Computed properties of NbV5N3 (Cm)

This crystal was derived from Ta2N (P-31m) by replacing Ta by Nb, then replacing 83.3% of the Nb by V in an ordered pattern.

Structure relaxed by r2SCAN in our DFT code. Also run on that structure: LDA (Quantum ESPRESSO). Relaxed separately: PBEsol (our DFT code) and the machine-learned potential PET-OMat-S.

Computing times, on virtual CPUs of a shared AMD EPYC server
Method | k-points | One run
r2SCAN (our DFT code) | 7×7×6 | 73 s on 1 CPU
PBEsol (our DFT code) | 7×7×6 | 50 s on 1 CPU
LDA (Quantum ESPRESSO) | 7×7×6 | not given
r2SCAN+rVV10 (VASP) | 7×7×6 | not given
PET-OMat-S | n/a | under 1 s on 1 CPU
PBEsol+DMFT (w2dynamics) | 8×8×8 | not given
One run is the wall time to compute the 9-atom cell from scratch, at fixed geometry with those k-points, plus any analysis of its bands, orbitals and charges, which differs between methods. DMFT's k-points and times are for primitive cells, which can have fewer atoms, and one run covers its bands and all the iterations of its loop.

The density of states is a broadened average over interpolated bands, and can be 20% or more from the value at the Fermi level itself.

Property | r2SCAN | PBEsol | PET-OMat-S | LDA
Formation energy (eV/atom) | −1.050 | −1.079 | −0.952 | n/a
Volume per atom (Å³) | 10.88 | 10.69 | 11.14 | n/a
Bulk modulus (GPa) | n/a | 283 | 252 | n/a
Density of states within 0.4 eV of E_F (states/eV per atom) | 0.57 | 0.60 | n/a | 0.62
Shear modulus (GPa) | n/a | 148 | 110 | n/a
Debye temperature from elasticity (K) | n/a | 707 | 616 | n/a

It has no band gap in r2SCAN, and the states at the Fermi level are mainly V d. Dynamical mean-field theory (PBEsol+DMFT in w2dynamics; U = 3.1 eV and J = 0.48 eV on Nb d; U = 5.8 eV and J = 0.64 eV on V d; a static U of 6 eV on N p) describes the paramagnet at 600 K. Such results depend on U and J, and some true Mott insulators stay metals. The paramagnet is a Fermi liquid. It has a mass enhancement of 1.3 and no large unscreened d moment.

At 0 K, r2SCAN finds no imaginary vibration at the zone centre. Its r2SCAN energy of mixing from Nb2N and V2N in the P-31m structure is +39 meV/atom.

The crystal is monoclinic (Cm). Its primitive cell in extended XYZ format, in Å:
9
Lattice="4.9471 0.0084 -0.0357 -2.4663 4.2885 -0.0357 -0.0331 -0.0574 4.6122" pbc="T T T"
N 2.452 4.247 -0.016
N -0.024 2.868 2.227
N 2.496 1.413 2.227
V -0.8 4.251 1.09
V 3.265 -0.027 3.444
V 4.081 1.433 1.09
V -1.656 2.814 3.444
V 1.647 2.853 1.106
Nb 0.809 1.402 3.48